Monoclinic TaAg4 from first principles

TaAg4 was derived from VAu4 (I4/m) by replacing Au by Ag, then replacing V by Ta.

Method
Structure relaxed by PBEsol in our DFT code. Also run on that structure: the hybrid HSE06 (our DFT code).

Computing times, on virtual CPUs of a shared AMD EPYC server
Method | k-points | One run
PBEsol (our DFT code) | 8×8×3 | 61 s on 1 CPU
r2SCAN (Quantum ESPRESSO) | 8×8×3 | not given
r2SCAN-L (VASP) | 8×8×3 | not given
HSE06 (our DFT code) | 8×8×3 | 69 s on 8 CPUs
One run is the wall time to compute the 10-atom cell from scratch, at fixed geometry with those k-points, plus any analysis of its bands, orbitals and charges, which differs between methods.

To within 0.02 Å, the relaxed crystal has the higher symmetry I4/m. In a test of crystals so near a higher symmetry, about one in twenty had stopped over 1 meV per atom short of its minimum. HSE06 tends to make a metal's bands too wide and its moments too large, so a GGA is often nearer to measurement. The density of states is a broadened average over interpolated bands, and can be 20% or more from the value at the Fermi level itself.

Structure
The crystal is monoclinic (C2/m). Its 10-atom cell in extended XYZ format, in Å:
10
Lattice="0 0 -4.1585 3.1608 -3.1639 -2.0792 -6.3279 -6.3342 0" pbc="T T T"
Ta 0 0 0
Ta -3.164 -3.167 -2.079
Ag -3.813 -5.052 -4.158
Ag -2.518 -7.613 -4.158
Ag -1.884 -5.683 -2.079
Ag -4.447 -6.982 -2.079
Ag -0.649 -1.885 -2.079
Ag 0.646 -4.446 -2.079
Ag 1.28 -2.516 -4.158
Ag -1.283 -3.815 -4.158

Stability
At 0 K, PBEsol finds no imaginary vibration at the zone centre. In PBEsol it is unstable against its elements.

Properties
Property | Method and value
Formation energy (eV/atom) | PBEsol gives 0.324
Volume per atom (Å³) | PBEsol gives 16.65
Bulk modulus (GPa) | PBEsol gives 150
Density of states within 0.4 eV of E_F (states/eV per atom) | PBEsol gives 0.69, HSE06 gives 0.54
Shear modulus (GPa) | PBEsol gives 40
Debye temperature from elasticity (K) | PBEsol gives 238

It has no band gap in PBEsol. It has none in HSE06 either. The machine-learned potential PET-OMat-S has no result, as it relaxes the crystal to another structure.